Crystal record: TaVTe4Se4 (P2)

TaVTe4Se4 was derived from TaNbTe8 (P422; itself made from NbTe4 by substitution) by replacing Nb by V, then replacing 50% of the Te by Se in an ordered pattern.

Method
Structure relaxed by PBE in the program GPAW. Also run on that structure: TPSS (VASP). Relaxed separately: the machine-learned potential PET-OMat-S.

Computing times, on virtual CPUs of a shared server
Method | k-points | One run
PBE (GPAW) | 5×5×5 | 2.9 min on 8 CPUs
TPSS (VASP) | 5×5×5 | not given
PET-OMat-S | n/a | under 1 s on 1 CPU
One run is the wall time to compute the 10-atom cell from scratch, at fixed geometry with those k-points, plus any analysis of its bands, orbitals and charges, which differs between methods.

The density of states is a broadened average over interpolated bands, and can be 20% or more from the value at the Fermi level itself. The spins were started parallel, and another order may lie lower.

Properties
Property | PBE | PET-OMat-S | TPSS
Formation energy (eV/atom) | −0.339 | −0.352 | n/a
Spin moment per atom (μB) | 0.05 | n/a | 0.07
Volume per atom (Å³) | 25.97 | 25.65 | n/a
Bulk modulus (GPa) | n/a | 41 | n/a
Density of states within 0.4 eV of E_F (states/eV per atom) | 0.34 | n/a | 0.30

It has no band gap in PBE.

Stability
At 0 K, PET-OMat-S finds no imaginary vibration in a supercell of 80 atoms. Its PBE energy of mixing from TaVTe8 and TaVSe8 in the P422 structure is −8 meV/atom.

Structure
Monoclinic, P2 (No. 3), with a = 6.239 Å, b = 6.273 Å, c = 6.637 Å, β = 90.3°
V 1a (0, 0.996, 0)
Se 2e (0.114, 0.685, 0.756), 2e (0.699, 0.133, 0.243)
Te 2e (0.347, 0.860, 0.244), 2e (0.158, 0.327, 0.244)
Ta 1b (0, 0.995, 1/2)